Computed properties of In4NPAs2 (Pm)

The starting structure is that of InP (P6_3mc), with 1/2 of the P replaced by As and 1/4 of the P replaced by N in one ordered arrangement.

The geometry is from PBE (VASP, 520 eV cutoff) under symmetry constraints. Values from the machine-learned potential PET-OMAD-S follow a separate relaxation.

Computing times, on virtual CPUs of a shared server
Method | k-points | One run
PBE (VASP) | 4×6×3 | 2.9 min on 1 CPU
r2SCAN (VASP) | 4×6×3 | 5.5 min on 2 CPUs
PET-OMAD-S | n/a | under 1 s on 1 CPU
One run is the wall time to compute the 8-atom cell from scratch, at fixed geometry with those k-points, plus any analysis of its bands, orbitals and charges, which differs between methods.

The formation energy's elemental references include orthorhombic P.

The crystal is monoclinic (Pm). Its primitive cell in POSCAR format:
In4NPAs2
1.0
0 -0.0456 6.7495
-4.1157 0 0
0 -7.1725 0
N P As In
1 1 2 4
Direct
0.8803 0 0.3361
0.3698 0 0.6497
0.3782 0.5 0.1792
0.8713 0.5 0.8373
0.5531 0 0.3371
0.9786 0.5 0.2054
0.4794 0.5 0.8268
0.9892 0 0.6286

At 0 K, PBE finds no imaginary vibration at the zone centre.

Property | PBE | PET-OMAD-S
Formation energy (eV/atom) | −0.049 | −0.054
Volume per atom (Å³) | 24.91 | 23.88
Bulk modulus (GPa) | 60 | 66
Highest TO phonon at Γ (cm⁻¹) | 459 | 476

It has no band gap in PBE.